Relaxed structures: KBe2BO3F2

In KBe2BO3F2, every F atom was replaced by H or Cl. Each began in the structure of KBe2BO3F2, and the atoms and the lattice relaxed within its symmetry.

KBe2BO3H2 (R32), held on the lattice of KBe2BO3F2, relaxed in PBE (VASP):
{"group": "R32", "cell": {"a": 4.459, "c": 19.493}, "sites": [["B", "3b", 0, 0, 0.5], ["Be", "6c", 0, 0, 0.197], ["H", "6c", 0, 0, 0.2725], ["K", "3a", 0, 0, 0], ["O", "9e", 0, 0.6904, 0.5]]}
